Relaxed structures: NbMoSi4

In NbMoSi4, every Nb atom was replaced by Ti, Co or Ru. Each began in the structure of NbMoSi4, and the atoms and the lattice relaxed within its symmetry.

NbMoSi4 (Cmme), relaxed in PBE (GPAW):
{"group": "Cmme", "cell": {"a": 4.61, "b": 8.054, "c": 9.19}, "sites": [["Mo", "4g", 0, 0.25, 0.8771], ["Nb", "4g", 0, 0.25, 0.3744], ["Si", "8m", 0, 0.0832, 0.6272], ["Si", "8m", 0, 0.0838, 0.1233]]}

TiMoSi4 (Cmme), relaxed in PBE (GPAW):
{"group": "Cmme", "cell": {"a": 4.552, "b": 8.039, "c": 9.145}, "sites": [["Mo", "4g", 0, 0.25, 0.8768], ["Si", "8m", 0, 0.0829, 0.628], ["Si", "8m", 0, 0.0838, 0.1248], ["Ti", "4g", 0, 0.25, 0.3781]]}

RuMoSi4 (Cmme), held on the lattice of NbMoSi4, relaxed in PBE (GPAW):
{"group": "Cmme", "cell": {"a": 4.61, "b": 8.054, "c": 9.19}, "sites": [["Mo", "4g", 0, 0.25, 0.874], ["Ru", "4g", 0, 0.25, 0.3518], ["Si", "8m", 0, 0.0847, 0.1232], ["Si", "8m", 0, 0.0886, 0.6216]]}
